CoNiAlSi2 (P2/m)

CoNiAlSi2 was derived from Co2AlSi2 (P-3m1) by making a 1 + 1 superlattice of Co and Ni (11-20) planes.

Structure relaxed by r2SCAN in our DFT code. Also run on that structure: the hybrid HSE06 (our DFT code). Relaxed separately: PBEsol (our DFT code) and the machine-learned potential SevenNet-l3i5.

Computing times, on virtual CPUs of a shared AMD EPYC server
Method | k-points | One run
r2SCAN (our DFT code) | 9×7×5 | 57 s on 1 CPU
r2SCAN (GPAW) | 9×7×5 | not given
PBEsol (our DFT code) | 9×7×5 | 41 s on 1 CPU
v2-sregTM (VASP) | 9×7×5 | not given
r2SCAN (GPAW, second run) | 9×7×5 | not given
HSE06 (our DFT code) | 9×7×5 | 54 s on 6 CPUs
HSEsol (our DFT code) | 9×7×5 | 67 s on 6 CPUs
SevenNet-l3i5 | n/a | under 1 s on 1 CPU
PBEsol+DMFT (w2dynamics) | 10×8×6 | not given
One run is the wall time to compute the 10-atom cell from scratch, at fixed geometry with those k-points, plus any analysis of its bands, orbitals and charges, which differs between methods. DMFT's k-points and times are for primitive cells, which can have fewer atoms, and one run covers its bands and all the iterations of its loop.

The properties listed below are for a state with no moment on Co or Ni. HSE06 tends to make a metal's bands too wide and its moments too large, so a GGA is often nearer to measurement. The density of states is a broadened average over interpolated bands, and can be 20% or more from the value at the Fermi level itself.

The crystal is monoclinic (P2/m). Its primitive cell in extended XYZ format, in Å:
10
Lattice="0 0 3.9348 4.5653 -0.0047 0 -0.0069 6.8205 0" pbc="T T T"
Al 0 0 0
Al -0.003 3.41 1.967
Si 1.578 4.59 0
Si 1.597 1.09 1.967
Si 2.98 2.225 0
Si 2.962 5.726 1.967
Ni 3.816 4.534 0
Ni 0.743 2.282 0
Co 3.839 1.144 1.967
Co 0.72 5.672 1.967

At 0 K, SevenNet-l3i5 finds no imaginary vibration in a supercell of 80 atoms.

Property | Method and value
Formation energy (eV/atom) | r2SCAN gives −0.477, PBEsol gives −0.583, SevenNet-l3i5 gives −0.531
Volume per atom (Å³) | r2SCAN gives 12.25, PBEsol gives 12.26, SevenNet-l3i5 gives 12.57
Bulk modulus (GPa) | SevenNet-l3i5 gives 153
Density of states within 0.4 eV of E_F (states/eV per atom) | r2SCAN gives 0.23, HSE06 gives 0.18, PBEsol gives 0.25

It has no band gap in r2SCAN. It has none in HSE06 or HSEsol either. Dynamical mean-field theory (PBEsol+DMFT in w2dynamics; U = 7.3 eV and J = 0.88 eV on Co d; U = 8.5 eV and J = 0.93 eV on Ni d) describes the paramagnet at 600 K. Such results depend on U and J. The paramagnet is a Fermi liquid. It has a mass enhancement of 1.1 and no large unscreened d moment.